Relaxed structures: SnSi3CGe3

A uniaxial stress strained SnSi3CGe3 along [010]. Positive strain is tensile. Indices refer to the conventional cell of the ordered crystal (Amm2). The atoms and the rest of the lattice relaxed, so that the only stress is the imposed one.

SnSi3CGe3 (Amm2), -2% uniaxial strain along [010], relaxed in PBEsol (Quantum ESPRESSO):
{"group": "Amm2", "cell": {"a": 3.67, "b": 8.054, "c": 9.903}, "sites": [["C", "2b", 0.5, 0, 0.0906], ["Ge", "2b", 0.5, 0, 0.7344], ["Ge", "4d", 0, 0.2337, 0.3618], ["Si", "2a", 0, 0, 0.986], ["Si", "4e", 0.5, 0.1852, 0.2121], ["Sn", "2a", 0, 0, 0.5412]]}

SnSi3CGe3 (Amm2), -1% uniaxial strain along [010], relaxed in PBEsol (Quantum ESPRESSO):
{"group": "Amm2", "cell": {"a": 3.662, "b": 8.136, "c": 9.854}, "sites": [["C", "2b", 0.5, 0, 0.0926], ["Ge", "2b", 0.5, 0, 0.7336], ["Ge", "4d", 0, 0.2362, 0.3623], ["Si", "2a", 0, 0, 0.9874], ["Si", "4e", 0.5, 0.1869, 0.2116], ["Sn", "2a", 0, 0, 0.5388]]}

SnSi3CGe3 (Amm2), +1% uniaxial strain along [010], relaxed in PBEsol (Quantum ESPRESSO):
{"group": "Amm2", "cell": {"a": 3.641, "b": 8.3, "c": 9.748}, "sites": [["C", "2b", 0.5, 0, 0.0964], ["Ge", "2b", 0.5, 0, 0.7328], ["Ge", "4d", 0, 0.2407, 0.3632], ["Si", "2a", 0, 0, 0.99], ["Si", "4e", 0.5, 0.19, 0.2102], ["Sn", "2a", 0, 0, 0.5341]]}

SnSi3CGe3 (Amm2), +2% uniaxial strain along [010], relaxed in PBEsol (Quantum ESPRESSO):
{"group": "Amm2", "cell": {"a": 3.627, "b": 8.382, "c": 9.694}, "sites": [["C", "2b", 0.5, 0, 0.0981], ["Ge", "2b", 0.5, 0, 0.7328], ["Ge", "4d", 0, 0.2428, 0.3637], ["Si", "2a", 0, 0, 0.9911], ["Si", "4e", 0.5, 0.1913, 0.2093], ["Sn", "2a", 0, 0, 0.5318]]}

SnSi3CGe3 (Amm2), +2% uniaxial strain along [010], other dimensions held, relaxed in PBEsol (Quantum ESPRESSO):
{"group": "Amm2", "cell": {"a": 3.653, "b": 8.382, "c": 9.8}, "sites": [["C", "2b", 0.5, 0, 0.099], ["Ge", "2b", 0.5, 0, 0.7298], ["Ge", "4d", 0, 0.2428, 0.3632], ["Si", "2a", 0, 0, 0.992], ["Si", "4e", 0.5, 0.1907, 0.2109], ["Sn", "2a", 0, 0, 0.531]]}
